Crystal record: Mg3ZnIn2 (P-62m)

Mg3ZnIn2 was built from CdIn (P-6m2) by replacing Cd by Mg, then replacing 33.3% of the In by Zn in an ordered pattern.

PBE: plane-wave DFT, gave the structure
PET-MAD-S 1.6: machine-learned potential, relaxed for itself
r2SCAN: meta-GGA DFT, relaxed for itself

Computing times, on virtual CPUs of a shared Intel Xeon (Granite Rapids) server
Method | k-points | One run
PBE | 8×8×8 | 80 s on 1 CPU
r2SCAN | 8×8×8 | 2.3 min on 1 CPU
PET-MAD-S 1.6 | n/a | under 1 s on 1 CPU
One run is the wall time to compute the 6-atom cell from scratch, at fixed geometry with those k-points, plus any analysis of its bands, orbitals and charges, which differs between methods.

The density of states is a broadened average over interpolated bands, and can be 20% or more from the value at the Fermi level itself.

Formation energy (eV/atom): PBE gives −0.037, PET-MAD-S 1.6 gives −0.072, r2SCAN gives −0.041
Volume per atom (Å³): PBE gives 22.49, PET-MAD-S 1.6 gives 21.21, r2SCAN gives 21.74
Bulk modulus (GPa): PBE gives 40, PET-MAD-S 1.6 gives 49, r2SCAN gives 47
Density of states at E_F (states/eV per atom): PBE gives 0.38, r2SCAN gives 0.36
Shear modulus (GPa): PBE gives 11, PET-MAD-S 1.6 gives 16, r2SCAN gives 13
Debye temperature from elasticity (K): PBE gives 185, PET-MAD-S 1.6 gives 224, r2SCAN gives 201
Highest phonon at Γ (cm⁻¹): PBE gives 222, PET-MAD-S 1.6 gives 245, r2SCAN gives 239

It has no band gap in PBE.

At 0 K, PBE finds no imaginary vibration at the zone centre.

The crystal is hexagonal (P-62m). Its primitive cell in extended XYZ format, in Å:
6
Lattice="0 0 4.7554 4.9574 2.8621 0 -4.9574 2.8621 0" pbc="T T T"
Mg 0.083 0.048 2.378
Mg -1.735 2.91 2.378
Mg 1.652 2.766 2.378
Zn 1.652 0.954 0
In 0 3.816 0
In -1.652 0.954 0